Relaxed structures: Nb2HfO6

One point defect at a time was put into Nb2HfO6: Nb vacancy; Hf vacancy. The perfect cell has 36 atoms. Its lattice was held, and the atoms relaxed.

A neutral Nb vacancy in Nb2HfO6 (P42/mnm), 36-atom cell, spin-polarized, relaxed in r2SCAN (VASP):
35
Lattice="0 -4.9036 4.9036 0 -4.9036 -4.9036 9.0279 4.9036 0" pbc="T T T"
O 7.468 -0.991 -3.913
O 3.125 -3.549 -3.549
Hf 4.273 -2.452 -2.452
Nb 7.478 -2.452 -2.452
O 2.981 -6.384 -1.481
O 6.042 -1.472 -1.472
O 8.983 -1.486 -1.486
O 3.125 -1.355 -1.355
O 7.468 -3.913 -0.991
O 4.574 1.045 -1.045
O 7.477 1.018 -1.018
O 1.547 -3.999 -0.904
O 4.553 -3.96 -0.943
Nb 2.85 -4.904 0
Nb 6.006 -4.904 0
Hf 0.121 0 0
Nb 3.188 0 0
Nb 5.902 0 0
Hf 8.952 0 0
O 1.547 -5.808 0.904
O 4.553 -5.847 0.943
O 1.512 -1.038 1.038
O 4.574 -1.045 1.045
O 7.477 -1.018 1.018
O 6.072 -3.465 1.439
O 8.905 -3.476 1.428
O 2.981 -3.423 1.481
O 6.042 1.472 1.472
O 8.983 1.486 1.486
Nb 1.501 -2.452 2.452
Hf 4.615 -2.452 2.452
Nb 7.808 -2.452 2.452
O 6.072 -1.439 3.465
O 8.905 -1.428 3.476
O 1.512 -3.866 3.866

A neutral Nb vacancy in Nb2HfO6 (P42/mnm), 36-atom cell, spin-polarized, relaxed in PBEsol (VASP):
35
Lattice="0 -4.8953 4.8953 0 -4.8953 -4.8953 8.9558 4.8953 0" pbc="T T T"
O 7.412 -0.994 -3.901
O 3.084 -3.544 -3.544
Hf 4.237 -2.448 -2.448
Nb 7.418 -2.448 -2.448
O 2.954 -6.369 -1.474
O 5.995 -1.468 -1.468
O 8.912 -1.481 -1.481
O 3.084 -1.352 -1.352
O 7.412 -3.901 -0.994
O 4.543 1.038 -1.038
O 7.4 1.021 -1.021
O 1.533 -3.988 -0.907
O 4.516 -3.952 -0.944
Nb 2.836 -4.895 0
Nb 5.966 -4.895 0
Hf 0.129 0 0
Nb 3.148 0 0
Nb 5.87 0 0
Hf 8.882 0 0
O 1.533 -5.803 0.907
O 4.516 -5.839 0.944
O 1.52 -1.041 1.041
O 4.543 -1.038 1.038
O 7.4 -1.021 1.021
O 6.026 -3.463 1.433
O 8.838 -3.473 1.423
O 2.954 -3.421 1.474
O 5.995 1.468 1.468
O 8.912 1.481 1.481
Nb 1.479 -2.448 2.448
Hf 4.57 -2.448 2.448
Nb 7.74 -2.448 2.448
O 6.026 -1.433 3.463
O 8.838 -1.423 3.473
O 1.52 -3.855 3.855

A neutral Hf vacancy in Nb2HfO6 (P42/mnm), 36-atom cell, spin-polarized, relaxed in r2SCAN (VASP):
{"group": "Immm", "cell": {"a": 6.935, "b": 6.935, "c": 18.056}, "sites": [["Hf", "2c", 0, 0, 0.5], ["Hf", "4j", 0, 0.5, 0.2549], ["Nb", "4i", 0, 0, 0.1514], ["Nb", "4i", 0, 0, 0.3279], ["Nb", "4j", 0, 0.5, 0.081], ["Nb", "4j", 0, 0.5, 0.4256], ["O", "4g", 0, 0.3199, 0], ["O", "4h", 0, 0.2857, 0.5], ["O", "8l", 0, 0.2917, 0.3333], ["O", "8l", 0, 0.3, 0.165], ["O", "8m", 0.1924, 0, 0.2484], ["O", "8m", 0.1972, 0, 0.412], ["O", "8m", 0.2144, 0, 0.0907]]}

A neutral Hf vacancy in Nb2HfO6 (P42/mnm), 36-atom cell, spin-polarized, relaxed in PBEsol (VASP):
{"group": "Immm", "cell": {"a": 6.923, "b": 6.923, "c": 17.912}, "sites": [["Hf", "2c", 0, 0, 0.5], ["Hf", "4j", 0, 0.5, 0.2553], ["Nb", "4i", 0, 0, 0.1518], ["Nb", "4i", 0, 0, 0.328], ["Nb", "4j", 0, 0.5, 0.0813], ["Nb", "4j", 0, 0.5, 0.4245], ["O", "4g", 0, 0.3191, 0], ["O", "4h", 0, 0.2871, 0.5], ["O", "8l", 0, 0.2905, 0.3345], ["O", "8l", 0, 0.2998, 0.1652], ["O", "8m", 0.1927, 0, 0.2478], ["O", "8m", 0.1989, 0, 0.412], ["O", "8m", 0.2151, 0, 0.0908]]}
